Crystal record: TaAlN2 (P-6)

TaAlN2 was modelled from TaVN2 (P-6; itself made from TaN by substitution) by replacing V by Al.

VASP relaxed the cell in PBE, with PBE PAW potentials (N, Al, Ta_pv), a 520 eV cutoff, Gaussian smearing of 0.1 eV. A copy was also relaxed with the machine-learned potential PET-OMat-S.

Computing times, on virtual CPUs of a shared server
Method | k-points | One run
PBE (VASP) | 7×7×6 | 2.1 min on 1 CPU
PET-OMat-S | n/a | under 1 s on 1 CPU
One run is the wall time to compute the 12-atom cell from scratch, at fixed geometry with those k-points, plus any analysis of its bands, orbitals and charges, which differs between methods.

The density of states is a broadened average over interpolated bands, and can be 20% or more from the value at the Fermi level itself. The orbitals' densities at the program's own Fermi level add up to more than the PBE density of states. Two such values in three are over 10% too low, and some by half.

data_TaAlN2
_symmetry_space_group_name_H-M 'P-6'
_symmetry_Int_Tables_number 174
_cell_length_a 5.135
_cell_length_b 5.135
_cell_length_c 5.698
_cell_angle_alpha 90
_cell_angle_beta 90
_cell_angle_gamma 120
loop_
_atom_site_label
_atom_site_fract_x
_atom_site_fract_y
_atom_site_fract_z
N1 0.0067 0.384 0
N2 0.0032 0.3968 0.5
Al1 0 0 0
Al2 0.3333 0.6667 0.2415
Ta1 0.6667 0.3333 0.2485
Ta2 0 0 0.5

Formation energy (eV/atom): PBE gives −0.753, PET-OMat-S gives −0.798
Volume per atom (Å³): PBE gives 10.84, PET-OMat-S gives 10.76
Bulk modulus (GPa): PET-OMat-S gives 233
Density of states within 0.4 eV of E_F (states/eV per atom): PBE gives 0.28

It has no band gap in PBE, and the states at the Fermi level are mainly Ta d and N p.

At 0 K, PET-OMat-S finds no imaginary vibration in a supercell of 48 atoms.